Computed properties of Al9In3S14 (Pm)

Al9In3S14 was modelled from In6S7 (P21/m) by replacing 75% of the In by Al in an ordered pattern.

PBEsol: plane-wave DFT, gave the structure
PET-OMat-S: machine-learned potential, relaxed for itself

Computing times, on virtual CPUs of a shared Intel Xeon (Granite Rapids) server
Method | k-points | One run
PBEsol | 4×8×2 | 3.4 min on 2 CPUs
r2SCAN | 4×8×2 | 3.3 min on 2 CPUs
HSE06 | 2×5×1 | 7.8 min on 2 CPUs
PET-OMat-S | n/a | under 1 s on 1 CPU
One run is the wall time to compute the 26-atom cell from scratch, at fixed geometry with those k-points, plus any analysis of its bands, orbitals and charges, which differs between methods.

An atom moved by 1.2 Å as the cell relaxed, so its bonds may not be those that it was built with. A machine-learned potential finds that this structure, once disturbed, distorts and gains at least 62 meV per atom. The density of states is a broadened average over interpolated bands, and can be 20% or more from the value at the Fermi level itself. The formation energy's elemental references include the S8 molecule.

The crystal is monoclinic (Pm). Its primitive cell in extended XYZ format, in Å:
26
Lattice="9.2882 0 -0.1384 0 3.4721 0 -3.8907 0 15.6025" pbc="T T T"
S 1.901 0.868 2.893
S 2.608 0.868 6.129
S 0.316 0.868 14.206
S 4.651 2.604 1.341
S 6.152 0.868 4.193
S -0.112 2.604 11.255
S 7.309 0.868 -0.083
S 6.478 0.868 10.247
S 2.941 2.604 12.556
S 6.594 2.604 7.085
S -0.133 2.604 5.282
S 2.551 2.604 9.479
S -0.119 0.868 8.198
S 1.55 2.604 0.021
Al 6.477 2.604 2.781
Al -1.631 2.604 9.371
Al 1.339 2.604 7.42
Al -1.496 0.868 6.153
Al 3.061 0.868 0.726
Al -1.29 0.868 12.367
Al 2.043 2.604 4.468
Al 1.939 2.604 14.741
Al 2.049 0.868 11.135
In 5.364 0.868 13.507
In -0.295 2.604 1.853
In 4.526 0.868 8.244

Formation energy (eV/atom): PBEsol gives −0.813, PET-OMat-S gives −0.760
Volume per atom (Å³): PBEsol gives 19.28, PET-OMat-S gives 20.51
Density of states within 0.4 eV of E_F (states/eV per atom): PBEsol gives 0.16

It has no band gap in PBEsol.

At 0 K, PET-OMat-S finds it unstable, with imaginary vibration at the zone centre (down to 71i cm⁻¹).